Relaxed structures: Ga3AlN4

Films of Ga3AlN4 with (11-20) faces were cut to different thicknesses. Each has the bulk's composition, and bare surfaces. Indices refer to the conventional cell of the ordered crystal (R3m). On the cubic axes of the simpler crystal in which Al and Ga aren't told apart, (11-20) is of the type {110}. The in-plane lattice was held at the bulk's, and all atoms relaxed.

Ga3AlN4 (R3m), relaxed in HSE06:
{"group": "R3m", "cell": {"a": 3.157, "c": 30.937}, "sites": [["Al", "3a", 0, 0, 0.25], ["Ga", "3a", 0, 0, 0.5009], ["Ga", "3a", 0, 0, 0.7501], ["Ga", "3a", 0, 0, 0.9991], ["N", "3a", 0, 0, 0.1891], ["N", "3a", 0, 0, 0.438], ["N", "3a", 0, 0, 0.6871], ["N", "3a", 0, 0, 0.9358]]}

Ga3AlN4 (R3m), relaxed in r2SCAN+D4:
{"group": "R3m", "cell": {"a": 3.148, "c": 30.848}, "sites": [["Al", "3a", 0, 0, 0.25], ["Ga", "3a", 0, 0, 0.5008], ["Ga", "3a", 0, 0, 0.7501], ["Ga", "3a", 0, 0, 0.9991], ["N", "3a", 0, 0, 0.1891], ["N", "3a", 0, 0, 0.438], ["N", "3a", 0, 0, 0.6872], ["N", "3a", 0, 0, 0.9358]]}

The (11-20) surface of Ga3AlN4 (R3m), 4.7 Å film, relaxed in HSE06:
24
Lattice="10.4691 -0.001 0 -0.9525 5.3875 0 0 0 16.1597" pbc="T T F"
N 7.098 0.275 6.449
N 4.198 1.601 6.471
N 9.026 4.319 6.451
Ga 5.276 0.132 6.649
N 1.434 2.946 6.554
Ga 7.201 4.173 6.647
Al 2.434 1.469 6.7
Ga -0.39 2.83 6.66
N 1.917 0.268 8.08
Ga 7.582 1.294 8.08
N 9.482 1.607 8.08
Ga 4.712 2.644 8.08
N 6.62 2.962 8.08
Al 1.889 3.993 8.08
N 3.738 4.305 8.08
Ga 9.514 5.341 8.08
Ga 5.276 0.132 9.511
Al 2.434 1.469 9.46
Ga -0.39 2.83 9.499
Ga 7.201 4.173 9.513
N 1.434 2.946 9.606
N 7.098 0.275 9.71
N 4.198 1.601 9.688
N 9.026 4.319 9.708

The (11-20) surface of Ga3AlN4 (R3m), 4.7 Å film, relaxed in PBEsol:
24
Lattice="10.4786 0.0001 0 -0.9528 5.3891 0 0 0 16.1597" pbc="T T F"
N 7.111 0.286 6.43
N 9.037 4.331 6.433
N 4.208 1.608 6.456
N 1.436 2.955 6.538
Ga 7.208 4.177 6.649
Ga 5.286 0.133 6.651
Al 2.433 1.465 6.695
Ga -0.392 2.833 6.662
N 1.912 0.262 8.08
Ga 7.585 1.286 8.08
N 9.486 1.601 8.08
Ga 4.713 2.634 8.08
N 6.623 2.956 8.08
Al 1.886 3.987 8.08
N 3.743 4.3 8.08
Ga 9.518 5.334 8.08
Ga 5.286 0.133 9.509
Al 2.433 1.465 9.465
Ga -0.392 2.833 9.498
Ga 7.208 4.177 9.511
N 1.436 2.955 9.622
N 7.111 0.286 9.73
N 4.208 1.608 9.704
N 9.037 4.331 9.727

The (11-20) surface of Ga3AlN4 (R3m), 4.7 Å film, relaxed in r2SCAN:
24
Lattice="10.4819 0.0018 0 -0.9522 5.3858 0 0 0 16.1597" pbc="T T F"
N 7.11 0.281 6.444
N 9.039 4.325 6.446
N 4.204 1.603 6.469
Ga 5.285 0.133 6.647
N 1.436 2.947 6.553
Ga 7.211 4.174 6.644
Al 2.435 1.466 6.693
Ga -0.39 2.829 6.657
N 1.918 0.268 8.08
Ga 7.591 1.294 8.08
N 9.491 1.607 8.08
Ga 4.719 2.641 8.08
N 6.628 2.961 8.08
Al 1.89 3.992 8.08
N 3.743 4.302 8.08
Ga 9.527 5.34 8.08
Ga 5.285 0.133 9.513
Al 2.435 1.466 9.466
Ga -0.39 2.829 9.502
Ga 7.211 4.174 9.516
N 1.436 2.947 9.607
N 7.11 0.281 9.716
N 4.204 1.603 9.691
N 9.039 4.325 9.714

The (11-20) surface of Ga3AlN4 (R3m), 4.7 Å film, relaxed in r2SCAN+D4:
24
Lattice="10.4421 0.0005 0 -0.9492 5.369 0 0 0 16.1597" pbc="T T F"
N 7.084 0.283 6.441
N 9.006 4.313 6.443
N 4.19 1.601 6.466
Ga 5.264 0.129 6.644
N 1.432 2.941 6.551
Ga 7.182 4.157 6.642
Al 2.424 1.459 6.691
Ga -0.391 2.817 6.655
N 1.911 0.268 8.08
Ga 7.561 1.286 8.08
N 9.455 1.601 8.08
Ga 4.7 2.631 8.08
N 6.603 2.952 8.08
Al 1.882 3.979 8.08
N 3.73 4.29 8.08
Ga 9.489 5.32 8.08
Ga 5.264 0.129 9.515
Al 2.424 1.459 9.468
Ga -0.391 2.817 9.504
Ga 7.182 4.157 9.518
N 1.432 2.941 9.609
N 7.084 0.283 9.719
N 4.19 1.601 9.694
N 9.006 4.313 9.716

The (11-20) surface of Ga3AlN4 (R3m), 6.3 Å film, relaxed in HSE06:
32
Lattice="10.4691 -0.001 0 -0.9525 5.3875 0 0 0 17.7395" pbc="T T F"
N 7.098 0.278 6.458
N 4.201 1.608 6.478
N 9.03 4.325 6.457
N 1.433 2.947 6.589
Ga 5.279 0.143 6.702
Ga -0.389 2.841 6.714
Ga 7.209 4.187 6.693
Al 2.444 1.485 6.76
Ga 7.593 1.314 8.006
Ga 4.724 2.668 7.999
Al 1.894 4.016 8.031
Ga -0.941 5.359 8.011
N 1.93 0.29 8.083
N 9.495 1.626 8.074
N 6.629 2.982 8.064
N 3.743 4.327 8.075
N 7.105 0.288 9.675
Al 2.37 1.323 9.708
N 4.219 1.634 9.665
Ga -0.464 2.666 9.729
N 1.454 2.983 9.656
Ga 7.116 4.008 9.733
N 9.019 4.32 9.665
Ga 4.248 5.362 9.741
Ga 0.088 0.147 11.025
Ga 7.686 1.493 11.046
Ga 4.803 2.837 11.038
Al 1.968 4.179 10.979
N 1.91 0.253 11.151
N 9.506 1.631 11.282
N 6.622 2.971 11.282
N 3.725 4.302 11.261

The (11-20) surface of Ga3AlN4 (R3m), 6.3 Å film, relaxed in PBEsol:
32
Lattice="10.4786 0.0001 0 -0.9528 5.3891 0 0 0 17.7395" pbc="T T F"
N 7.111 0.289 6.44
N 9.042 4.339 6.442
N 4.212 1.615 6.463
N 1.434 2.956 6.57
Ga 5.289 0.145 6.707
Ga -0.391 2.845 6.716
Ga 7.218 4.192 6.699
Al 2.445 1.482 6.752
Ga 7.598 1.31 8.006
Ga 4.728 2.663 7.998
Al 1.892 4.014 8.03
Ga -0.944 5.357 8.012
N 1.928 0.287 8.085
N 9.501 1.624 8.074
N 6.634 2.979 8.065
N 3.748 4.323 8.075
N 7.11 0.284 9.674
Al 2.368 1.319 9.71
N 4.224 1.629 9.664
Ga -0.467 2.662 9.728
N 1.451 2.982 9.655
Ga 7.121 4.004 9.733
N 9.024 4.319 9.665
Ga 4.252 5.357 9.742
Ga 0.086 0.15 11.024
Ga 7.694 1.497 11.041
Ga 4.813 2.84 11.033
Al 1.968 4.177 10.987
N 1.911 0.261 11.17
N 9.519 1.645 11.298
N 6.635 2.984 11.299
N 3.736 4.309 11.276

The (11-20) surface of Ga3AlN4 (R3m), 6.3 Å film, relaxed in r2SCAN:
32
Lattice="10.4819 0.0018 0 -0.9522 5.3858 0 0 0 17.7395" pbc="T T F"
N 7.109 0.284 6.453
N 4.207 1.609 6.476
N 9.044 4.331 6.452
N 1.434 2.948 6.587
Ga 5.289 0.144 6.702
Ga -0.39 2.84 6.711
Ga 7.22 4.188 6.692
Al 2.446 1.482 6.751
Ga 7.603 1.315 8.006
Ga 4.732 2.667 7.997
Al 1.895 4.016 8.03
Ga -0.94 5.357 8.01
N 1.932 0.291 8.083
N 9.506 1.628 8.075
N 6.638 2.982 8.065
N 3.748 4.325 8.075
N 7.114 0.289 9.675
Al 2.371 1.323 9.71
N 4.224 1.632 9.664
Ga -0.464 2.664 9.729
N 1.456 2.984 9.657
Ga 7.127 4.008 9.734
N 9.03 4.321 9.665
Ga 4.256 5.36 9.742
Ga 0.086 0.147 11.028
Ga 7.696 1.495 11.048
Ga 4.813 2.837 11.037
Al 1.97 4.175 10.989
N 1.91 0.255 11.153
N 9.52 1.638 11.287
N 6.633 2.977 11.287
N 3.731 4.302 11.263

The (11-20) surface of Ga3AlN4 (R3m), 6.3 Å film, relaxed in r2SCAN+D4:
32
Lattice="10.4421 0.0005 0 -0.9492 5.369 0 0 0 17.7395" pbc="T T F"
N 7.084 0.286 6.451
N 4.193 1.607 6.473
N 9.01 4.32 6.45
N 1.43 2.942 6.585
Ga 5.267 0.141 6.701
Al 2.435 1.474 6.749
Ga -0.39 2.828 6.71
Ga 7.191 4.172 6.691
Ga 7.572 1.308 8.008
Ga 4.713 2.657 7.999
Al 1.887 4.002 8.032
Ga -0.938 5.339 8.012
N 1.925 0.291 8.085
N 9.47 1.622 8.077
N 6.613 2.973 8.067
N 3.734 4.312 8.078
N 7.087 0.288 9.673
Al 2.362 1.318 9.707
N 4.209 1.628 9.661
Ga -0.463 2.654 9.727
N 1.45 2.976 9.655
Ga 7.098 3.992 9.731
N 8.995 4.306 9.662
Ga 4.238 5.341 9.741
Ga 0.085 0.144 11.029
Ga 7.665 1.487 11.049
Ga 4.792 2.825 11.039
Al 1.96 4.159 10.99
N 1.905 0.257 11.154
N 9.485 1.635 11.289
N 6.609 2.97 11.289
N 3.718 4.292 11.266

The (11-20) surface of Ga3AlN4 (R3m), 7.9 Å film, relaxed in HSE06:
40
Lattice="10.4691 -0.001 0 -0.9525 5.3875 0 0 0 19.3194" pbc="T T F"
N 7.104 0.29 6.449
N 4.202 1.616 6.479
N 9.037 4.339 6.455
N 1.44 2.957 6.597
Ga 5.285 0.155 6.681
Ga -0.382 2.856 6.699
Ga 7.215 4.2 6.673
Al 2.447 1.491 6.759
Ga 7.593 1.313 8.026
Ga 4.722 2.666 8.025
Ga -0.942 5.359 8.037
N 1.931 0.294 8.095
N 9.498 1.632 8.062
N 6.631 2.987 8.051
Al 1.895 4.015 8.064
N 3.746 4.332 8.062
N 7.114 0.312 9.66
Al 2.367 1.324 9.66
N 4.226 1.66 9.66
Ga -0.462 2.661 9.66
N 1.47 3.014 9.66
Ga 7.118 4.007 9.66
N 9.038 4.347 9.66
Ga 4.246 5.36 9.66
N 1.931 0.294 11.224
Ga 7.593 1.313 11.293
N 9.498 1.632 11.257
Ga 4.722 2.666 11.294
N 6.631 2.987 11.268
Al 1.895 4.015 11.255
N 3.746 4.332 11.257
Ga -0.942 5.359 11.282
Ga 5.285 0.155 12.639
Al 2.447 1.491 12.56
Ga -0.382 2.856 12.621
Ga 7.215 4.2 12.646
N 1.44 2.957 12.722
N 4.202 1.616 12.841
N 7.104 0.29 12.87
N 9.037 4.339 12.865

The (11-20) surface of Ga3AlN4 (R3m), 7.9 Å film, relaxed in PBEsol:
40
Lattice="10.4786 0.0001 0 -0.9528 5.3891 0 0 0 19.3194" pbc="T T F"
N 7.118 0.303 6.432
N 9.049 4.354 6.438
N 4.213 1.625 6.463
N 1.441 2.966 6.577
Ga 5.296 0.159 6.686
Al 2.447 1.488 6.749
Ga -0.383 2.861 6.701
Ga 7.224 4.206 6.678
Ga 7.598 1.31 8.026
Ga 4.725 2.66 8.024
Ga -0.946 5.356 8.036
N 1.928 0.291 8.093
N 9.504 1.63 8.062
N 6.636 2.984 8.052
Al 1.893 4.013 8.06
N 3.75 4.328 8.062
N 7.12 0.309 9.66
Al 2.365 1.323 9.66
N 4.231 1.656 9.66
Ga -0.463 2.661 9.66
N 1.468 3.014 9.66
Ga 7.124 4.005 9.66
N 9.043 4.346 9.66
Ga 4.251 5.358 9.66
N 1.928 0.291 11.226
Ga 7.598 1.31 11.294
N 9.504 1.63 11.257
Ga 4.725 2.66 11.296
N 6.636 2.984 11.268
Al 1.893 4.013 11.26
N 3.75 4.328 11.258
Ga -0.946 5.356 11.283
Ga 5.296 0.159 12.634
Al 2.447 1.488 12.57
Ga -0.383 2.861 12.619
Ga 7.224 4.206 12.641
N 1.441 2.966 12.742
N 7.118 0.303 12.888
N 4.213 1.625 12.856
N 9.049 4.354 12.882

The (11-20) surface of Ga3AlN4 (R3m), 7.9 Å film, relaxed in r2SCAN:
40
Lattice="10.4819 0.0018 0 -0.9522 5.3858 0 0 0 19.3194" pbc="T T F"
N 7.115 0.297 6.445
N 9.05 4.346 6.45
N 4.208 1.618 6.477
N 1.441 2.958 6.594
Ga 5.295 0.157 6.681
Al 2.448 1.488 6.749
Ga -0.383 2.855 6.696
Ga 7.226 4.202 6.672
Ga 7.603 1.314 8.026
Ga 4.73 2.664 8.025
Ga -0.942 5.357 8.037
N 1.933 0.295 8.094
N 9.508 1.633 8.063
N 6.64 2.987 8.052
Al 1.897 4.014 8.061
N 3.75 4.329 8.063
N 7.123 0.313 9.66
Al 2.368 1.325 9.66
N 4.23 1.658 9.66
Ga -0.46 2.661 9.66
N 1.472 3.015 9.66
Ga 7.129 4.007 9.66
N 9.049 4.348 9.66
Ga 4.254 5.359 9.66
N 1.933 0.295 11.226
Ga 7.603 1.314 11.293
N 9.508 1.633 11.256
Ga 4.73 2.664 11.295
N 6.64 2.987 11.267
Al 1.897 4.014 11.258
N 3.75 4.329 11.257
Ga -0.942 5.357 11.283
Ga 5.295 0.157 12.638
Al 2.448 1.488 12.57
Ga -0.383 2.855 12.624
Ga 7.226 4.202 12.648
N 1.441 2.958 12.725
N 4.208 1.618 12.843
N 7.115 0.297 12.875
N 9.05 4.346 12.87

The (11-20) surface of Ga3AlN4 (R3m), 7.9 Å film, relaxed in r2SCAN+D4:
40
Lattice="10.4421 0.0005 0 -0.9492 5.369 0 0 0 19.3194" pbc="T T F"
N 7.09 0.299 6.445
N 4.194 1.616 6.477
N 9.017 4.334 6.451
N 1.437 2.951 6.595
Ga 5.273 0.153 6.682
Al 2.437 1.48 6.75
Ga -0.383 2.843 6.698
Ga 7.197 4.185 6.673
Ga 7.573 1.308 8.03
Ga 4.71 2.654 8.028
Ga -0.939 5.339 8.041
N 1.926 0.295 8.098
N 9.472 1.627 8.067
N 6.615 2.977 8.056
Al 1.888 4.001 8.065
N 3.737 4.316 8.066
N 7.096 0.311 9.66
Al 2.359 1.32 9.66
N 4.215 1.653 9.66
Ga -0.459 2.652 9.66
N 1.467 3.006 9.66
Ga 7.101 3.993 9.66
N 9.014 4.333 9.66
Ga 4.237 5.341 9.66
N 1.926 0.295 11.222
Ga 7.573 1.308 11.289
N 9.472 1.627 11.252
Ga 4.71 2.654 11.291
N 6.615 2.977 11.264
Al 1.888 4.001 11.255
N 3.737 4.316 11.253
Ga -0.939 5.339 11.279
Ga 5.273 0.153 12.637
Al 2.437 1.48 12.57
Ga -0.383 2.843 12.622
Ga 7.197 4.185 12.646
N 1.437 2.951 12.724
N 4.194 1.616 12.843
N 7.09 0.299 12.874
N 9.017 4.334 12.869
